Relaxed structures: CdSnO3

A uniaxial stress strained CdSnO3 along [11-20]. Positive strain is tensile. The atoms and the rest of the lattice relaxed, so that the only stress is the imposed one.

CdSnO3 (R-3), relaxed in LDA (SIESTA):
{"group": "R-3", "cell": {"a": 5.488, "c": 14.687}, "sites": [["Cd", "6c", 0, 0, 0.1323], ["O", "18f", 0.0251, 0.3871, 0.9211], ["Sn", "6c", 0, 0, 0.3488]]}

CdSnO3 (R-3), -2% uniaxial strain along [11-20], relaxed in HSE06 (our DFT code):
{"group": "P-1", "cell": {"a": 5.354, "b": 5.474, "c": 5.942, "alpha": 62.62, "beta": 89.88, "gamma": 60.74}, "sites": [["Cd", "2i", 0.1354, 0.7347, 0.4041], ["O", "2i", 0.0524, 0.2355, 0.2276], ["O", "2i", 0.2897, 0.1673, 0.7743], ["O", "2i", 0.4579, 0.4838, 0.2286], ["Sn", "2i", 0.3468, 0.3071, 0.0353]]}

CdSnO3 (R-3), -2% uniaxial strain along [11-20], relaxed in PBEsol (our DFT code):
{"group": "P-1", "cell": {"a": 5.373, "b": 5.492, "c": 5.918, "alpha": 62.42, "beta": 63.16, "gamma": 60.73}, "sites": [["Cd", "2i", 0.1354, 0.1379, 0.5968], ["O", "2i", 0.0522, 0.4643, 0.7685], ["O", "2i", 0.2874, 0.9424, 0.2301], ["O", "2i", 0.4596, 0.7144, 0.7676], ["Sn", "2i", 0.3477, 0.3432, 0.9623]]}

CdSnO3 (R-3), -2% uniaxial strain along [11-20], relaxed in r2SCAN (our DFT code):
{"group": "P-1", "cell": {"a": 5.366, "b": 5.485, "c": 5.93, "alpha": 62.59, "beta": 63.31, "gamma": 60.72}, "sites": [["Cd", "2i", 0.136, 0.1384, 0.5946], ["O", "2i", 0.0525, 0.4638, 0.7704], ["O", "2i", 0.2891, 0.9424, 0.228], ["O", "2i", 0.4586, 0.7125, 0.77], ["Sn", "2i", 0.3473, 0.3428, 0.9634]]}

CdSnO3 (R-3), -2% uniaxial strain along [11-20], relaxed in LDA (SIESTA):
{"group": "P-1", "cell": {"a": 5.379, "b": 5.497, "c": 5.843, "alpha": 62.14, "beta": 62.74, "gamma": 60.73}, "sites": [["Cd", "2i", 0.1345, 0.1359, 0.6003], ["O", "2i", 0.05, 0.4676, 0.764], ["O", "2i", 0.2849, 0.9452, 0.2357], ["O", "2i", 0.4635, 0.717, 0.7633], ["Sn", "2i", 0.3503, 0.3457, 0.9544]]}

CdSnO3 (R-3), -1% uniaxial strain along [11-20], relaxed in HSE06 (our DFT code):
{"group": "P-1", "cell": {"a": 5.409, "b": 5.468, "c": 5.937, "alpha": 62.6, "beta": 89.94, "gamma": 60.36}, "sites": [["Cd", "2i", 0.1346, 0.7334, 0.403], ["O", "2i", 0.0544, 0.2339, 0.2276], ["O", "2i", 0.2891, 0.1693, 0.7734], ["O", "2i", 0.459, 0.4837, 0.2281], ["Sn", "2i", 0.3461, 0.3083, 0.0356]]}

CdSnO3 (R-3), -1% uniaxial strain along [11-20], relaxed in PBEsol (our DFT code):
{"group": "P-1", "cell": {"a": 5.427, "b": 5.487, "c": 5.91, "alpha": 62.4, "beta": 62.75, "gamma": 60.36}, "sites": [["Cd", "2i", 0.1344, 0.1356, 0.598], ["O", "2i", 0.0542, 0.4631, 0.7683], ["O", "2i", 0.2867, 0.9433, 0.2309], ["O", "2i", 0.4607, 0.7141, 0.7679], ["Sn", "2i", 0.3469, 0.3447, 0.9618]]}

CdSnO3 (R-3), -1% uniaxial strain along [11-20], relaxed in r2SCAN (our DFT code):
{"group": "P-1", "cell": {"a": 5.421, "b": 5.48, "c": 5.926, "alpha": 62.53, "beta": 62.88, "gamma": 60.36}, "sites": [["Cd", "2i", 0.1351, 0.1363, 0.5959], ["O", "2i", 0.0545, 0.4626, 0.7704], ["O", "2i", 0.2885, 0.9431, 0.2287], ["O", "2i", 0.46, 0.7123, 0.7702], ["Sn", "2i", 0.3465, 0.3443, 0.963]]}

CdSnO3 (R-3), -1% uniaxial strain along [11-20], relaxed in LDA (SIESTA):
{"group": "P-1", "cell": {"a": 5.434, "b": 5.492, "c": 5.836, "alpha": 62.05, "beta": 62.34, "gamma": 60.36}, "sites": [["Cd", "2i", 0.1334, 0.134, 0.6016], ["O", "2i", 0.0519, 0.4668, 0.7636], ["O", "2i", 0.2839, 0.9458, 0.2361], ["O", "2i", 0.4648, 0.7169, 0.7634], ["Sn", "2i", 0.3496, 0.3473, 0.9539]]}

CdSnO3 (R-3), +1% uniaxial strain along [11-20], relaxed in HSE06 (our DFT code):
{"group": "P-1", "cell": {"a": 5.459, "b": 5.459, "c": 5.921, "alpha": 117.38, "beta": 90.57, "gamma": 119.29}, "sites": [["Cd", "2i", 0.1357, 0.2673, 0.4006], ["O", "2i", 0.0555, 0.7665, 0.227], ["O", "2i", 0.2888, 0.8308, 0.7726], ["O", "2i", 0.4613, 0.5167, 0.2285], ["Sn", "2i", 0.3449, 0.6916, 0.0362]]}

CdSnO3 (R-3), +1% uniaxial strain along [11-20], relaxed in PBEsol (our DFT code):
{"group": "P-1", "cell": {"a": 5.478, "b": 5.479, "c": 5.894, "alpha": 117.68, "beta": 90.52, "gamma": 119.29}, "sites": [["Cd", "2i", 0.1351, 0.2667, 0.3993], ["O", "2i", 0.055, 0.7688, 0.2313], ["O", "2i", 0.2865, 0.8262, 0.7683], ["O", "2i", 0.4627, 0.5181, 0.2325], ["Sn", "2i", 0.3458, 0.6934, 0.0388]]}

CdSnO3 (R-3), +1% uniaxial strain along [11-20], relaxed in r2SCAN (our DFT code):
{"group": "P-1", "cell": {"a": 5.472, "b": 5.472, "c": 5.911, "alpha": 117.55, "beta": 90.5, "gamma": 119.29}, "sites": [["Cd", "2i", 0.1358, 0.268, 0.4015], ["O", "2i", 0.0552, 0.7671, 0.2292], ["O", "2i", 0.2884, 0.8287, 0.7706], ["O", "2i", 0.4621, 0.5179, 0.2304], ["Sn", "2i", 0.3454, 0.6926, 0.0377]]}

CdSnO3 (R-3), +1% uniaxial strain along [11-20], relaxed in LDA (SIESTA):
{"group": "P-1", "cell": {"a": 5.485, "b": 5.485, "c": 5.817, "alpha": 61.93, "beta": 62.02, "gamma": 60.71}, "sites": [["Cd", "2i", 0.1336, 0.1313, 0.6044], ["O", "2i", 0.0525, 0.467, 0.7635], ["O", "2i", 0.2838, 0.9446, 0.2367], ["O", "2i", 0.466, 0.7177, 0.7629], ["Sn", "2i", 0.3485, 0.3481, 0.9532]]}

CdSnO3 (R-3), +2% uniaxial strain along [11-20], relaxed in HSE06 (our DFT code):
{"group": "P-1", "cell": {"a": 5.456, "b": 5.457, "c": 5.912, "alpha": 117.35, "beta": 91.12, "gamma": 118.58}, "sites": [["Cd", "2i", 0.1374, 0.2668, 0.3994], ["O", "2i", 0.0547, 0.7655, 0.2263], ["O", "2i", 0.2889, 0.8327, 0.7729], ["O", "2i", 0.4626, 0.5173, 0.2294], ["Sn", "2i", 0.3445, 0.6925, 0.0363]]}

CdSnO3 (R-3), +2% uniaxial strain along [11-20], relaxed in PBEsol (our DFT code):
{"group": "P-1", "cell": {"a": 5.475, "b": 5.476, "c": 5.885, "alpha": 117.72, "beta": 91.01, "gamma": 118.59}, "sites": [["Cd", "2i", 0.1366, 0.2664, 0.3981], ["O", "2i", 0.0541, 0.7678, 0.2308], ["O", "2i", 0.2867, 0.8278, 0.7685], ["O", "2i", 0.4636, 0.5185, 0.2333], ["Sn", "2i", 0.3453, 0.6943, 0.0391]]}

CdSnO3 (R-3), +2% uniaxial strain along [11-20], relaxed in r2SCAN (our DFT code):
{"group": "P-1", "cell": {"a": 5.469, "b": 5.47, "c": 5.901, "alpha": 117.58, "beta": 90.98, "gamma": 118.59}, "sites": [["Cd", "2i", 0.1372, 0.2676, 0.4002], ["O", "2i", 0.0542, 0.766, 0.2287], ["O", "2i", 0.2887, 0.8305, 0.7709], ["O", "2i", 0.4631, 0.5184, 0.2312], ["Sn", "2i", 0.345, 0.6935, 0.0379]]}

CdSnO3 (R-3), +2% uniaxial strain along [11-20], relaxed in r2SCAN+D3(BJ)-ATM (our DFT code):
{"group": "P-1", "cell": {"a": 5.46, "b": 5.461, "c": 5.882, "alpha": 117.65, "beta": 90.94, "gamma": 118.59}, "sites": [["Cd", "2i", 0.137, 0.2675, 0.3999], ["O", "2i", 0.0541, 0.7662, 0.2294], ["O", "2i", 0.2886, 0.8301, 0.7703], ["O", "2i", 0.4632, 0.5187, 0.2318], ["Sn", "2i", 0.3451, 0.6938, 0.0383]]}

CdSnO3 (R-3), +2% uniaxial strain along [11-20], relaxed in LDA (SIESTA):
{"group": "P-1", "cell": {"a": 5.482, "b": 5.483, "c": 5.803, "alpha": 61.92, "beta": 62.1, "gamma": 61.4}, "sites": [["Cd", "2i", 0.1348, 0.1303, 0.6057], ["O", "2i", 0.0516, 0.4677, 0.7637], ["O", "2i", 0.2843, 0.943, 0.2367], ["O", "2i", 0.4662, 0.7183, 0.7624], ["Sn", "2i", 0.3481, 0.3474, 0.9529]]}

CdSnO3 (R-3), +2% uniaxial strain along [11-20], other dimensions held, relaxed in HSE06 (our DFT code):
{"group": "P-1", "cell": {"a": 5.491, "b": 5.491, "c": 5.931, "alpha": 62.73, "beta": 62.73, "gamma": 60.99}, "sites": [["Cd", "2i", 0.1317, 0.1358, 0.6012], ["O", "2i", 0.0573, 0.7107, 0.7739], ["O", "2i", 0.2894, 0.5393, 0.2276], ["O", "2i", 0.4598, 0.0552, 0.7738], ["Sn", "2i", 0.3441, 0.3446, 0.9644]]}

CdSnO3 (R-3), +2% uniaxial strain along [11-20], other dimensions held, relaxed in PBEsol (our DFT code):
{"group": "P-1", "cell": {"a": 5.51, "b": 5.51, "c": 5.905, "alpha": 62.49, "beta": 62.49, "gamma": 60.99}, "sites": [["Cd", "2i", 0.1314, 0.1355, 0.6017], ["O", "2i", 0.0571, 0.7133, 0.7697], ["O", "2i", 0.2865, 0.5378, 0.2316], ["O", "2i", 0.4618, 0.0547, 0.7695], ["Sn", "2i", 0.345, 0.3454, 0.9618]]}

CdSnO3 (R-3), +2% uniaxial strain along [11-20], other dimensions held, relaxed in r2SCAN (our DFT code):
{"group": "P-1", "cell": {"a": 5.504, "b": 5.504, "c": 5.922, "alpha": 62.61, "beta": 62.61, "gamma": 60.99}, "sites": [["Cd", "2i", 0.1321, 0.1361, 0.5998], ["O", "2i", 0.0574, 0.7114, 0.7719], ["O", "2i", 0.2886, 0.5382, 0.2295], ["O", "2i", 0.4615, 0.0549, 0.7716], ["Sn", "2i", 0.3447, 0.3451, 0.9628]]}

CdSnO3 (R-3), +2% uniaxial strain along [11-20], other dimensions held, relaxed in LDA (SIESTA):
{"group": "P-1", "cell": {"a": 5.516, "b": 5.516, "c": 5.832, "alpha": 62.08, "beta": 62.08, "gamma": 60.99}, "sites": [["Cd", "2i", 0.1307, 0.1344, 0.6042], ["O", "2i", 0.055, 0.7163, 0.7647], ["O", "2i", 0.2828, 0.5347, 0.2361], ["O", "2i", 0.4663, 0.0524, 0.7643], ["Sn", "2i", 0.3476, 0.3481, 0.9537]]}
